Computed properties of AlAsO4 (P-421m)

AlAsO4 was built from GaVO4 (P21212; itself made from GeO2 by substitution) by replacing Ga by Al, then replacing V by As.

GPAW relaxed the cell in PBEsol, with GPAW's PBE PAW data sets, plane waves to 800 eV, Gaussian smearing of 0.02 eV. That geometry also served for the hybrid HSE06 (VASP) and r2SCAN (VASP). A copy was also relaxed with the machine-learned potential PET-OMat-S.

Computing times, on virtual CPUs of a shared server
Method | k-points | One run
PBEsol (GPAW) | 5×5×4 | 1.7 min on 2 CPUs
r2SCAN (VASP) | 5×5×4 | not given
HSE06 (VASP) | 3×3×2 | not given
PET-OMat-S | n/a | under 1 s on 1 CPU
One run is the wall time to compute the 12-atom cell from scratch, at fixed geometry with those k-points, plus any analysis of its bands, orbitals and charges, which differs between methods.

A machine-learned potential finds that this structure, once disturbed, distorts and gains at least 63 meV per atom.

{"space_group": "P-421m (No. 113)", "abc_angstrom": [4.531, 4.531, 5.362], "angles": [90, 90, 90], "sites": [["O", "4e", 0.2116, 0.2884, 0.6399], ["O", "4e", 0.1937, 0.3063, 0.1462], ["As", "2c", 0, 0.5, 0.4057], ["Al", "2a", 0, 0, 0]]}

Al has 4 O at 1.82 Å; As has 6 O at 1.85 to 1.86 Å.

Property | Method and value
Band gap (eV) | PBEsol gives 1.79, HSE06 gives 3.57, r2SCAN gives 2.36
Formation energy (eV/atom) | PBEsol gives −1.900
Volume per atom (Å³) | PBEsol gives 9.17, PET-OMat-S gives 9.39
Harmonic-mean electron mass (m_e) | PBEsol gives 0.343

In PBEsol the gap is nearly direct; the valence edge is mainly O p; the conduction edge is mainly As s, O p and O s.

A sample of this composition has been made, with a cell that fits P3121 (“The crystal structure of AlAsO4 at high pressure”, 1991).

At 0 K, PET-OMat-S finds it unstable, with imaginary vibration at the zone centre (down to 26i cm⁻¹).